Relaxed structures: MnRhCoSi

In MnRhCoSi, a fraction x of the Co atoms was replaced by Ir. Every composition used one cell of 16 atoms with 4 of these sites, and the atoms and the lattice relaxed.

MnRhCoSi (F-43m), spin-polarized, relaxed in r2SCAN:
{"group": "F-43m", "cell": {"a": 5.796}, "sites": [["Co", "4d", 0.25, 0.25, 0.75], ["Mn", "4a", 0, 0, 0], ["Rh", "4c", 0.25, 0.25, 0.25], ["Si", "4b", 0, 0, 0.5]]}

Mn4Rh4Co3IrSi4 (P-43m), spin-polarized, relaxed in PBEsol:
{"group": "P-43m", "cell": {"a": 5.807}, "sites": [["Co", "3d", 0, 0, 0.5], ["Ir", "1b", 0.5, 0.5, 0.5], ["Mn", "4e", 0.2445, 0.2445, 0.7556], ["Rh", "1a", 0, 0, 0], ["Rh", "3c", 0, 0.5, 0.5], ["Si", "4e", 0.2465, 0.2465, 0.2465]]}

Mn2Rh2CoIrSi2 (P-4m2), spin-polarized, relaxed in r2SCAN:
{"group": "P-4m2", "cell": {"a": 4.154, "c": 5.906}, "sites": [["Co", "1d", 0, 0, 0.5], ["Ir", "1b", 0.5, 0.5, 0], ["Mn", "2g", 0, 0.5, 0.2623], ["Rh", "1a", 0, 0, 0], ["Rh", "1c", 0.5, 0.5, 0.5], ["Si", "2g", 0, 0.5, 0.7452]]}

Mn2Rh2CoIrSi2 (P-4m2), spin-polarized, relaxed in PBEsol:
{"group": "P-4m2", "cell": {"a": 4.125, "c": 5.889}, "sites": [["Co", "1d", 0, 0, 0.5], ["Ir", "1b", 0.5, 0.5, 0], ["Mn", "2g", 0, 0.5, 0.2621], ["Rh", "1a", 0, 0, 0], ["Rh", "1c", 0.5, 0.5, 0.5], ["Si", "2g", 0, 0.5, 0.744]]}

MnRhIrSi (F-43m), spin-polarized, relaxed in r2SCAN:
{"group": "F-43m", "cell": {"a": 5.966}, "sites": [["Ir", "4d", 0.25, 0.25, 0.75], ["Mn", "4a", 0, 0, 0], ["Rh", "4c", 0.25, 0.25, 0.25], ["Si", "4b", 0, 0, 0.5]]}

MnRhIrSi (F-43m), spin-polarized, relaxed in PBEsol:
{"group": "F-43m", "cell": {"a": 5.936}, "sites": [["Ir", "4d", 0.25, 0.25, 0.75], ["Mn", "4a", 0, 0, 0], ["Rh", "4c", 0.25, 0.25, 0.25], ["Si", "4b", 0, 0, 0.5]]}
